Relaxed structures: Mg2TiGeO6

One point defect at a time was put into Mg2TiGeO6: Ge-on-Mg antisite (site 2 of 2); Cu interstitial. The perfect cell has 40 atoms. Its lattice was held, and the atoms relaxed.

A neutral Ge-on-Mg antisite (site 2 of 2) in Mg2TiGeO6 (R3), 40-atom cell, relaxed in r2SCAN (VASP):
{"group": "R3", "cell": {"a": 10.019, "c": 13.752}, "sites": [["Ge", "3a", 0, 0, 0.6341], ["Ge", "3a", 0, 0, 0.8522], ["Ge", "9b", 0.0034, 0.5004, 0.8483], ["Mg", "3a", 0, 0, 0.3547], ["Mg", "9b", 0.1666, 0.8326, 0.9741], ["Mg", "9b", 0.1674, 0.3358, 0.6881], ["O", "9b", 0.004, 0.3164, 0.5812], ["O", "9b", 0.0066, 0.8065, 0.5798], ["O", "9b", 0.0134, 0.8548, 0.2455], ["O", "9b", 0.0208, 0.6816, 0.087], ["O", "9b", 0.0211, 0.1809, 0.0884], ["O", "9b", 0.1535, 0.0026, 0.7601], ["O", "9b", 0.1619, 0.4806, 0.0909], ["O", "9b", 0.1718, 0.1515, 0.914], ["Ti", "3a", 0, 0, 0.147], ["Ti", "9b", 0.1654, 0.8311, 0.48]]}

A neutral Ge-on-Mg antisite (site 2 of 2) in Mg2TiGeO6 (R3), 40-atom cell, relaxed in PBEsol (VASP):
{"group": "R3", "cell": {"a": 10.033, "c": 13.763}, "sites": [["Ge", "3a", 0, 0, 0.6353], ["Ge", "3a", 0, 0, 0.8528], ["Ge", "9b", 0.0033, 0.5002, 0.8489], ["Mg", "3a", 0, 0, 0.3552], ["Mg", "9b", 0.1665, 0.8325, 0.9736], ["Mg", "9b", 0.1672, 0.3356, 0.6885], ["O", "9b", 0.0049, 0.3168, 0.5811], ["O", "9b", 0.0073, 0.8076, 0.5798], ["O", "9b", 0.0136, 0.8555, 0.2455], ["O", "9b", 0.0212, 0.6809, 0.087], ["O", "9b", 0.0216, 0.1803, 0.0883], ["O", "9b", 0.1539, 0.0038, 0.7598], ["O", "9b", 0.1608, 0.48, 0.0907], ["O", "9b", 0.1728, 0.1516, 0.9139], ["Ti", "3a", 0, 0, 0.1465], ["Ti", "9b", 0.1652, 0.8312, 0.4796]]}

A neutral Cu interstitial in Mg2TiGeO6 (R3), 40-atom cell, spin-polarized, relaxed in r2SCAN (VASP):
{"group": "R3", "cell": {"a": 10.019, "c": 13.752}, "sites": [["Cu", "3a", 0, 0, 0.0041], ["Ge", "3a", 0, 0, 0.8317], ["Ge", "9b", 0.1632, 0.3341, 0.1833], ["Mg", "3a", 0, 0, 0.3637], ["Mg", "3a", 0, 0, 0.6336], ["Mg", "9b", 0.0039, 0.5015, 0.3545], ["Mg", "9b", 0.1671, 0.3367, 0.9767], ["O", "9b", 0.0043, 0.8186, 0.578], ["O", "9b", 0.0107, 0.3224, 0.5798], ["O", "9b", 0.0167, 0.1825, 0.093], ["O", "9b", 0.0203, 0.8537, 0.2529], ["O", "9b", 0.0205, 0.6848, 0.0883], ["O", "9b", 0.1545, 0.0111, 0.7489], ["O", "9b", 0.1603, 0.4794, 0.0895], ["O", "9b", 0.1709, 0.157, 0.9074], ["Ti", "3a", 0, 0, 0.1682], ["Ti", "9b", 0.001, 0.5047, 0.1466]]}

A neutral Cu interstitial in Mg2TiGeO6 (R3), 40-atom cell, spin-polarized, relaxed in PBEsol (VASP) (doubtful):
{"group": "R3", "cell": {"a": 10.033, "c": 13.763}, "sites": [["Cu", "3a", 0, 0, 0.0038], ["Ge", "3a", 0, 0, 0.8314], ["Ge", "9b", 0.1633, 0.3343, 0.1838], ["Mg", "3a", 0, 0, 0.3648], ["Mg", "3a", 0, 0, 0.6332], ["Mg", "9b", 0.0036, 0.5018, 0.3549], ["Mg", "9b", 0.1671, 0.3366, 0.9763], ["O", "9b", 0.0053, 0.8187, 0.5779], ["O", "9b", 0.0105, 0.3555, 0.2463], ["O", "9b", 0.0164, 0.1802, 0.0934], ["O", "9b", 0.0203, 0.8552, 0.253], ["O", "9b", 0.0215, 0.6844, 0.0881], ["O", "9b", 0.1554, 0.0125, 0.7485], ["O", "9b", 0.1584, 0.4784, 0.0891], ["O", "9b", 0.1714, 0.1572, 0.9075], ["Ti", "3a", 0, 0, 0.1682], ["Ti", "9b", 0.001, 0.5045, 0.1467]]}
